Relaxed structures: Cs2TlGaCl6

In Cs2TlGaCl6, every Tl atom was replaced by Na or Ag. Each began in the structure of Cs2TlGaCl6, and the atoms and the lattice relaxed within its symmetry.

Cs2TlGaCl6 (Fm-3m), relaxed in r2SCAN (VASP):
{"group": "Fm-3m", "cell": {"a": 10.802}, "sites": [["Cl", "24e", 0, 0, 0.2798], ["Cs", "8c", 0.25, 0.25, 0.25], ["Ga", "4b", 0, 0, 0.5], ["Tl", "4a", 0, 0, 0]]}

Cs2TlGaCl6 (Fm-3m), relaxed in PBEsol (Quantum ESPRESSO):
{"group": "Fm-3m", "cell": {"a": 10.693}, "sites": [["Cl", "24e", 0, 0, 0.2781], ["Cs", "8c", 0.25, 0.25, 0.25], ["Ga", "4b", 0, 0, 0.5], ["Tl", "4a", 0, 0, 0]]}

Cs2TlGaCl6 (Fm-3m), relaxed in rVV10 (VASP):
{"group": "Fm-3m", "cell": {"a": 10.792}, "sites": [["Cl", "24e", 0, 0, 0.2768], ["Cs", "8c", 0.25, 0.25, 0.25], ["Ga", "4b", 0, 0, 0.5], ["Tl", "4a", 0, 0, 0]]}

Cs2TlGaCl6 (Fm-3m), relaxed in BEEF-vdW (VASP):
{"group": "Fm-3m", "cell": {"a": 11.081}, "sites": [["Cl", "24e", 0, 0, 0.2814], ["Cs", "8c", 0.25, 0.25, 0.25], ["Ga", "4b", 0, 0, 0.5], ["Tl", "4a", 0, 0, 0]]}

Cs2TlGaCl6 (Fm-3m), relaxed in SCAN (GPAW):
{"group": "Fm-3m", "cell": {"a": 10.758}, "sites": [["Cl", "24e", 0, 0, 0.279], ["Cs", "8c", 0.25, 0.25, 0.25], ["Ga", "4b", 0, 0, 0.5], ["Tl", "4a", 0, 0, 0]]}

Cs2NaGaCl6 (Fm-3m), relaxed in r2SCAN (VASP):
{"group": "Fm-3m", "cell": {"a": 10.327}, "sites": [["Cl", "24e", 0, 0, 0.2691], ["Cs", "8c", 0.25, 0.25, 0.25], ["Ga", "4b", 0, 0, 0.5], ["Na", "4a", 0, 0, 0]]}

Cs2NaGaCl6 (Fm-3m), relaxed in PBEsol (Quantum ESPRESSO):
{"group": "Fm-3m", "cell": {"a": 10.266}, "sites": [["Cl", "24e", 0, 0, 0.2687], ["Cs", "8c", 0.25, 0.25, 0.25], ["Ga", "4b", 0, 0, 0.5], ["Na", "4a", 0, 0, 0]]}

Cs2NaGaCl6 (Fm-3m), relaxed in rVV10 (VASP):
{"group": "Fm-3m", "cell": {"a": 10.318}, "sites": [["Cl", "24e", 0, 0, 0.2658], ["Cs", "8c", 0.25, 0.25, 0.25], ["Ga", "4b", 0, 0, 0.5], ["Na", "4a", 0, 0, 0]]}

Cs2AgGaCl6 (Fm-3m), relaxed in r2SCAN (VASP):
{"group": "Fm-3m", "cell": {"a": 10.266}, "sites": [["Ag", "4a", 0, 0, 0], ["Cl", "24e", 0, 0, 0.2666], ["Cs", "8c", 0.25, 0.25, 0.25], ["Ga", "4b", 0, 0, 0.5]]}

Cs2AgGaCl6 (Fm-3m), relaxed in rVV10 (VASP):
{"group": "Fm-3m", "cell": {"a": 10.3}, "sites": [["Ag", "4a", 0, 0, 0], ["Cl", "24e", 0, 0, 0.2641], ["Cs", "8c", 0.25, 0.25, 0.25], ["Ga", "4b", 0, 0, 0.5]]}

Cs2AgGaCl6 (Fm-3m), relaxed in BEEF-vdW (VASP):
{"group": "Fm-3m", "cell": {"a": 10.561}, "sites": [["Ag", "4a", 0, 0, 0], ["Cl", "24e", 0, 0, 0.2691], ["Cs", "8c", 0.25, 0.25, 0.25], ["Ga", "4b", 0, 0, 0.5]]}

Cs2AgGaCl6 (Fm-3m), relaxed in SCAN (GPAW):
{"group": "Fm-3m", "cell": {"a": 10.238}, "sites": [["Ag", "4a", 0, 0, 0], ["Cl", "24e", 0, 0, 0.2661], ["Cs", "8c", 0.25, 0.25, 0.25], ["Ga", "4b", 0, 0, 0.5]]}
